Relaxed structures: Ba3MgNb2O9

Hydrostatic pressure was applied to Ba3MgNb2O9. The atoms and the lattice relaxed at each pressure.

Ba3MgNb2O9 (P-3m1), relaxed in optB86b-vdW (VASP):
{"group": "P-3m1", "cell": {"a": 5.776, "c": 7.089}, "sites": [["Ba", "1a", 0, 0, 0], ["Ba", "2d", "1/3", "2/3", 0.6667], ["Mg", "1b", 0, 0, 0.5], ["Nb", "2d", "1/3", "2/3", 0.1788], ["O", "3e", 0, 0.5, 0], ["O", "6i", 0.1711, 0.3422, 0.3261]]}

Ba3MgNb2O9 (P-3m1), at 2.5 GPa, relaxed in r2SCAN (VASP):
{"group": "P-3m1", "cell": {"a": 5.75, "c": 7.056}, "sites": [["Ba", "1a", 0, 0, 0], ["Ba", "2d", "1/3", "2/3", 0.6663], ["Mg", "1b", 0, 0, 0.5], ["Nb", "2d", "1/3", "2/3", 0.1792], ["O", "3e", 0, 0.5, 0], ["O", "6i", 0.1711, 0.3422, 0.3264]]}

Ba3MgNb2O9 (P-3m1), at 2.5 GPa, relaxed in PBEsol (Quantum ESPRESSO):
{"group": "P-3m1", "cell": {"a": 5.728, "c": 7.032}, "sites": [["Ba", "1a", 0, 0, 0], ["Ba", "2d", "1/3", "2/3", 0.6659], ["Mg", "1b", 0, 0, 0.5], ["Nb", "2d", "1/3", "2/3", 0.1785], ["O", "3e", 0, 0.5, 0], ["O", "6i", 0.1708, 0.3416, 0.3263]]}

Ba3MgNb2O9 (P-3m1), at 5 GPa, relaxed in r2SCAN (VASP):
{"group": "P-3m1", "cell": {"a": 5.72, "c": 7.02}, "sites": [["Ba", "1a", 0, 0, 0], ["Ba", "2d", "1/3", "2/3", 0.6658], ["Mg", "1b", 0, 0, 0.5], ["Nb", "2d", "1/3", "2/3", 0.1793], ["O", "3e", 0, 0.5, 0], ["O", "6i", 0.1706, 0.3411, 0.327]]}

Ba3MgNb2O9 (P-3m1), at 5 GPa, relaxed in PBEsol (Quantum ESPRESSO):
{"group": "P-3m1", "cell": {"a": 5.699, "c": 6.996}, "sites": [["Ba", "1a", 0, 0, 0], ["Ba", "2d", "1/3", "2/3", 0.6655], ["Mg", "1b", 0, 0, 0.5], ["Nb", "2d", "1/3", "2/3", 0.1787], ["O", "3e", 0, 0.5, 0], ["O", "6i", 0.1703, 0.3406, 0.3269]]}

Ba3MgNb2O9 (P-3m1), at 7.5 GPa, relaxed in r2SCAN (VASP):
{"group": "P-3m1", "cell": {"a": 5.692, "c": 6.987}, "sites": [["Ba", "1a", 0, 0, 0], ["Ba", "2d", "1/3", "2/3", 0.6655], ["Mg", "1b", 0, 0, 0.5], ["Nb", "2d", "1/3", "2/3", 0.1795], ["O", "3e", 0, 0.5, 0], ["O", "6i", 0.1701, 0.3402, 0.3275]]}

Ba3MgNb2O9 (P-3m1), at 7.5 GPa, relaxed in PBEsol (Quantum ESPRESSO):
{"group": "P-3m1", "cell": {"a": 5.671, "c": 6.962}, "sites": [["Ba", "1a", 0, 0, 0], ["Ba", "2d", "1/3", "2/3", 0.6652], ["Mg", "1b", 0, 0, 0.5], ["Nb", "2d", "1/3", "2/3", 0.1789], ["O", "3e", 0, 0.5, 0], ["O", "6i", 0.1698, 0.3396, 0.3274]]}

Ba3MgNb2O9 (P-3m1), at 10 GPa, relaxed in r2SCAN (VASP):
{"group": "P-3m1", "cell": {"a": 5.666, "c": 6.956}, "sites": [["Ba", "1a", 0, 0, 0], ["Ba", "2d", "1/3", "2/3", 0.6652], ["Mg", "1b", 0, 0, 0.5], ["Nb", "2d", "1/3", "2/3", 0.1797], ["O", "3e", 0, 0.5, 0], ["O", "6i", 0.1696, 0.3393, 0.328]]}

Ba3MgNb2O9 (P-3m1), at 10 GPa, relaxed in PBEsol (Quantum ESPRESSO):
{"group": "P-3m1", "cell": {"a": 5.645, "c": 6.931}, "sites": [["Ba", "1a", 0, 0, 0], ["Ba", "2d", "1/3", "2/3", 0.6649], ["Mg", "1b", 0, 0, 0.5], ["Nb", "2d", "1/3", "2/3", 0.1791], ["O", "3e", 0, 0.5, 0], ["O", "6i", 0.1694, 0.3387, 0.3279]]}

Ba3MgNb2O9 (P-3m1), at 10 GPa, relaxed in optB86b-vdW (VASP):
{"group": "P-3m1", "cell": {"a": 5.659, "c": 6.947}, "sites": [["Ba", "1a", 0, 0, 0], ["Ba", "2d", "1/3", "2/3", 0.6651], ["Mg", "1b", 0, 0, 0.5], ["Nb", "2d", "1/3", "2/3", 0.1794], ["O", "3e", 0, 0.5, 0], ["O", "6i", 0.1691, 0.3383, 0.3283]]}
